Trigonal CuZn5Te6 from first principles

CuZn5Te6 was built from MnZn5Te6 (P3m1; itself made from ZnTe by substitution) by replacing Mn by Cu.

How was it computed?
The geometry is from PBE (VASP, 500 eV cutoff) under symmetry constraints. Values from the machine-learned potential PET-OMat-S follow a separate relaxation.

Computing times, on virtual CPUs of a shared server
Method | k-points | One run
PBE (VASP) | 8×8×2 | 2.2 min on 8 CPUs
PET-OMat-S | n/a | under 1 s on 1 CPU
One run is the wall time to compute the 12-atom cell from scratch, at fixed geometry with those k-points, plus any analysis of its bands, orbitals and charges, which differs between methods.

The density of states is a broadened average over interpolated bands, and can be 20% or more from the value at the Fermi level itself.

Where are the atoms?
Trigonal, P3m1 (No. 156), with a = 4.318 Å, c = 21.454 Å
Cu 1b (1/3, 2/3, 0.4982)
Zn 1a (0, 0, 0.0008), 1b (1/3, 2/3, 0.1691), 1a (0, 0, 0.3380), 1a (0, 0, 0.6639), 1b (1/3, 2/3, 0.8324)
Te 1a (0, 0, 0.1256), 1b (1/3, 2/3, 0.2935), 1a (0, 0, 0.4615), 1b (1/3, 2/3, 0.6200), 1a (0, 0, 0.7894), 1b (1/3, 2/3, 0.9575)

What is known of its stability?
At 0 K, PET-OMat-S finds no imaginary vibration in a supercell of 48 atoms.

What does the calculation predict?
Property | PBE | PET-OMat-S
Formation energy (eV/atom) | −0.373 | −0.391
Volume per atom (Å³) | 28.87 | 28.88
Bulk modulus (GPa) | n/a | 43
Density of states within 0.4 eV of E_F (states/eV per atom) | 0.23 | n/a

It has no band gap in PBE, and the states at the Fermi level are mainly Te p and Cu d. Local-orbital PBEsol in the program SIESTA disagrees on the formation energy, giving −0.175 eV/atom.